Crystal record: Ca2LaC2 (R-3m)

Ca2LaC2 was built from Ca2LaN2 (R-3m) by replacing N by C.

How was it computed?
We optimised the atoms and lattice with plane-wave r2SCAN+D3(BJ) in our DFT code, keeping the symmetry. We then ran the hybrid HSE12 (our DFT code) and RPA@r2SCAN (VASP) on the result.

Computing times, on virtual CPUs of a shared Intel Xeon server
Method | k-points | One run
r2SCAN+D3(BJ) (our DFT code) | 12×12×12 | 4.6 min on 1 CPU
r2SCAN+rVV10 (our DFT code) | 12×12×12 | 4.8 min on 1 CPU
HSE12 (our DFT code) | 10×10×10 | 3.8 min on 8 CPUs
RPA@r2SCAN (VASP) | n/a | not given
One run is the wall time to compute the 5-atom cell from scratch, at fixed geometry with those k-points, plus any analysis of its bands, orbitals and charges, which differs between methods. The RPA's time for a cell covers about twenty starts of its program, on the primitive cell and several k-meshes, which count as one run.

A machine-learned potential finds that this structure, once disturbed, distorts and gains at least 23 meV per atom. The formation energy's elemental references include diamond-cubic C. The RPA's numerical error is about 5 meV per atom in a crystal with a clear gap and 15 in one without, or at times three times that, so it doesn't resolve smaller differences. HSE12 tends to make a metal's bands too wide and its moments too large, so a GGA is often nearer to measurement. HSE12 is a refit of the screened hybrid HSE06, with more exact exchange. The density of states is a broadened average over interpolated bands, and can be 20% or more from the value at the Fermi level itself.

Where are the atoms?
data_Ca2LaC2
_symmetry_space_group_name_H-M 'R-3m'
_symmetry_Int_Tables_number 166
_cell_length_a 3.875
_cell_length_b 3.875
_cell_length_c 27.668
_cell_angle_alpha 90
_cell_angle_beta 90
_cell_angle_gamma 120
loop_
_atom_site_label
_atom_site_fract_x
_atom_site_fract_y
_atom_site_fract_z
C1 0 0 0.3909
Ca1 0 0 0.2328
La1 0 0 0

What does the calculation predict?
Property | Method and value
Formation energy (eV/atom) | r2SCAN+D3(BJ) gives 0.277, RPA@r2SCAN gives 0.337
Volume per atom (Å³) | r2SCAN+D3(BJ) gives 23.99
Density of states at E_F (states/eV per atom) | r2SCAN+D3(BJ) gives 1.52, HSE12 gives 0.99
Highest phonon at Γ (cm⁻¹) | r2SCAN+D3(BJ) gives 390

It has no band gap in r2SCAN+D3(BJ), and the states at the Fermi level are mainly C p. It has none in HSE12 either.

What is known of its stability?
At 0 K, r2SCAN+D3(BJ) finds it unstable, with imaginary vibration at the zone centre (down to 32i cm⁻¹). In r2SCAN+D3(BJ) it is unstable against its elements.